Relaxed structures: Ba2MgS2I2

In Ba2MgS2I2, a fraction x of the Ba atoms was replaced by Sr. Every composition used one cell of 7 atoms with 2 of these sites, and the atoms and the lattice relaxed.

Ba2MgS2I2 (I4/mmm), relaxed in HSE06 (VASP):
{"group": "I4/mmm", "cell": {"a": 5.001, "c": 17.878}, "sites": [["Ba", "4e", 0, 0, 0.389], ["I", "4e", 0, 0, 0.1805], ["Mg", "2a", 0, 0, 0], ["S", "4c", 0, 0.5, 0]]}

Ba2MgS2I2 (I4/mmm), relaxed in PBEsol (VASP):
{"group": "I4/mmm", "cell": {"a": 4.954, "c": 17.483}, "sites": [["Ba", "4e", 0, 0, 0.3879], ["I", "4e", 0, 0, 0.1812], ["Mg", "2a", 0, 0, 0], ["S", "4c", 0, 0.5, 0]]}

Ba2MgS2I2 (I4/mmm), relaxed in N12 (VASP):
{"group": "I4/mmm", "cell": {"a": 4.953, "c": 17.737}, "sites": [["Ba", "4e", 0, 0, 0.3894], ["I", "4e", 0, 0, 0.1799], ["Mg", "2a", 0, 0, 0], ["S", "4c", 0, 0.5, 0]]}

Ba2MgS2I2 (I4/mmm), relaxed in LDA (Quantum ESPRESSO):
{"group": "I4/mmm", "cell": {"a": 4.903, "c": 17.273}, "sites": [["Ba", "4e", 0, 0, 0.3869], ["I", "4e", 0, 0, 0.1814], ["Mg", "2a", 0, 0, 0], ["S", "4c", 0, 0.5, 0]]}

Ba2MgS2I2 (I4/mmm), relaxed in MS2 (GPAW):
{"group": "I4/mmm", "cell": {"a": 5.007, "c": 17.883}, "sites": [["Ba", "4e", 0, 0, 0.3884], ["I", "4e", 0, 0, 0.1807], ["Mg", "2a", 0, 0, 0], ["S", "4c", 0, 0.5, 0]]}

Ba2MgS2I2 (I4/mmm), relaxed in PBEsol+D3 (SIESTA):
{"group": "I4/mmm", "cell": {"a": 4.936, "c": 17.26}, "sites": [["Ba", "4e", 0, 0, 0.3866], ["I", "4e", 0, 0, 0.1819], ["Mg", "2a", 0, 0, 0], ["S", "4c", 0, 0.5, 0]]}

BaSrMgS2I2 (I4mm), relaxed in PBEsol (VASP):
{"group": "I4mm", "cell": {"a": 4.915, "c": 17.177}, "sites": [["Ba", "2a", 0, 0, 0.387], ["I", "2a", 0, 0, 0.1811], ["I", "2a", 0, 0, 0.8148], ["Mg", "2a", 0, 0, 0.0035], ["S", "4b", 0, 0.5, 0.0029], ["Sr", "2a", 0, 0, 0.6078]]}

BaSrMgS2I2 (I4mm), relaxed in r2SCAN (VASP):
{"group": "I4mm", "cell": {"a": 4.96, "c": 17.597}, "sites": [["Ba", "2a", 0, 0, 0.387], ["I", "2a", 0, 0, 0.1801], ["I", "2a", 0, 0, 0.8147], ["Mg", "2a", 0, 0, 0.0058], ["S", "4b", 0, 0.5, 0.003], ["Sr", "2a", 0, 0, 0.6065]]}

BaSrMgS2I2 (I4mm), relaxed in N12 (VASP):
{"group": "I4mm", "cell": {"a": 4.904, "c": 17.433}, "sites": [["Ba", "2a", 0, 0, 0.3878], ["I", "2a", 0, 0, 0.18], ["I", "2a", 0, 0, 0.8162], ["Mg", "2a", 0, 0, 0.0047], ["S", "4b", 0, 0.5, 0.003], ["Sr", "2a", 0, 0, 0.6053]]}

BaSrMgS2I2 (I4mm), relaxed in LDA (Quantum ESPRESSO):
{"group": "I4mm", "cell": {"a": 4.859, "c": 16.936}, "sites": [["Ba", "2a", 0, 0, 0.3862], ["I", "2a", 0, 0, 0.1811], ["I", "2a", 0, 0, 0.8138], ["Mg", "2a", 0, 0, 0.0036], ["S", "4b", 0, 0.5, 0.0034], ["Sr", "2a", 0, 0, 0.6084]]}

BaSrMgS2I2 (I4mm), relaxed in MS2 (GPAW):
{"group": "I4mm", "cell": {"a": 4.958, "c": 17.541}, "sites": [["Ba", "2a", 0, 0, 0.3869], ["I", "2a", 0, 0, 0.1802], ["I", "2a", 0, 0, 0.8147], ["Mg", "2a", 0, 0, 0.0052], ["S", "4b", 0, 0.5, 0.0032], ["Sr", "2a", 0, 0, 0.6066]]}

BaSrMgS2I2 (I4mm), relaxed in PBEsol+D3 (SIESTA):
{"group": "I4mm", "cell": {"a": 4.896, "c": 16.934}, "sites": [["Ba", "2a", 0, 0, 0.386], ["I", "2a", 0, 0, 0.1817], ["I", "2a", 0, 0, 0.8142], ["Mg", "2a", 0, 0, 0.002], ["S", "4b", 0, 0.5, 0.0032], ["Sr", "2a", 0, 0, 0.6098]]}

Sr2MgS2I2 (I4/mmm), relaxed in PBEsol (VASP):
{"group": "I4/mmm", "cell": {"a": 4.877, "c": 16.8}, "sites": [["I", "4e", 0, 0, 0.185], ["Mg", "2a", 0, 0, 0], ["S", "4c", 0, 0.5, 0], ["Sr", "4e", 0, 0, 0.3906]]}

Sr2MgS2I2 (I4/mmm), relaxed in r2SCAN (VASP):
{"group": "I4/mmm", "cell": {"a": 4.917, "c": 17.155}, "sites": [["I", "4e", 0, 0, 0.1841], ["Mg", "2a", 0, 0, 0], ["S", "4c", 0, 0.5, 0], ["Sr", "4e", 0, 0, 0.3912]]}

Sr2MgS2I2 (I4/mmm), relaxed in N12 (VASP):
{"group": "I4/mmm", "cell": {"a": 4.859, "c": 16.995}, "sites": [["I", "4e", 0, 0, 0.1837], ["Mg", "2a", 0, 0, 0], ["S", "4c", 0, 0.5, 0], ["Sr", "4e", 0, 0, 0.392]]}

Sr2MgS2I2 (I4/mmm), relaxed in MS2 (GPAW):
{"group": "I4/mmm", "cell": {"a": 4.912, "c": 17.093}, "sites": [["I", "4e", 0, 0, 0.1843], ["Mg", "2a", 0, 0, 0], ["S", "4c", 0, 0.5, 0], ["Sr", "4e", 0, 0, 0.3912]]}
